Crystal record: Mn2Ni4Au2N (I4/mmm)

The starting structure is a calculated one from the Alexandria database (agm004568174).

We optimised the atoms and lattice with plane-wave PBEsol in our DFT code, keeping the symmetry. We then ran the hybrid HSE06 (our DFT code) and OFR2 (VASP) on the result. For comparison we relaxed it with the machine-learned potential SevenNet-l3i5.

Computing times, on virtual CPUs of a shared AMD EPYC server
Method | k-points | One run
PBEsol (our DFT code) | 8×8×8 | 62 s on 1 CPU
OFR2 (VASP) | 8×8×8 | not given
r2SCAN (GPAW) | 8×8×8 | not given
HSE06 (our DFT code) | 8×8×8 | 59 s on 16 CPUs
SevenNet-l3i5 | n/a | under 1 s on 1 CPU
PBEsol+DMFT (w2dynamics) | 8×8×8 | not given
One run is the wall time to compute the 9-atom cell from scratch, at fixed geometry with those k-points, plus any analysis of its bands, orbitals and charges, which differs between methods. DMFT's k-points and times are for primitive cells, which can have fewer atoms, and one run covers its bands and all the iterations of its loop.

The formation energy's elemental references include antiferromagnetic fcc Mn. HSE06 tends to make a metal's bands too wide and its moments too large, so a GGA is often nearer to measurement. OFR2 is an orbital-free form of r2SCAN, made for metals, which takes the density's Laplacian in place of the kinetic energy density. The density of states is a broadened average over interpolated bands, and can be 20% or more from the value at the Fermi level itself. Bulk Mn2Ni4Au2N was computed with parallel spins. At its relaxed geometry under PBEsol, the lower of two antiparallel starts ends about 20 meV per magnetic atom lower, so the moment, gap and stability given are not the ground state's.

The crystal is tetragonal (I4/mmm). Its primitive cell in extended XYZ format, in Å:
9
Lattice="-2.6889 2.6889 3.6721 2.6889 -2.6889 3.6721 2.6889 2.6889 -3.6721" pbc="T T T"
N 0 0 0
Mn 0 0 1.926
Mn 0 0 5.418
Ni 1.369 1.369 0
Ni 1.32 1.32 3.672
Ni 1.32 -1.32 3.672
Ni -1.32 1.32 3.672
Au 0 2.689 1.836
Au 2.689 0 1.836

Formation energy (eV/atom): PBEsol gives −0.083, SevenNet-l3i5 gives −0.032
Spin moment per atom (μB): PBEsol gives 0.91, HSE06 gives 1.25, OFR2 gives 0.95
Volume per atom (Å³): PBEsol gives 11.80, SevenNet-l3i5 gives 12.59
Density of states within 0.4 eV of E_F (states/eV per atom): PBEsol gives 0.67, HSE06 gives 0.19, OFR2 gives 0.60

It has no band gap in PBEsol, and the states at the Fermi level are mainly Ni d and Mn d. It has none in HSE06 either. Dynamical mean-field theory (PBEsol+DMFT in w2dynamics; U = 6.8 eV and J = 0.76 eV on Mn d; U = 8.9 eV and J = 0.93 eV on Ni d; a static U of 6 eV on N p) describes the paramagnet at 600 K. Such results depend on U and J, and some true Mott insulators stay metals. The paramagnet is a bad metal, in which d electrons of Mn scatter too strongly to form quasiparticles, so it has no mass enhancement. It has unscreened d moments of up to 3.5 μB.

At 0 K, SevenNet-l3i5 finds it unstable against strain.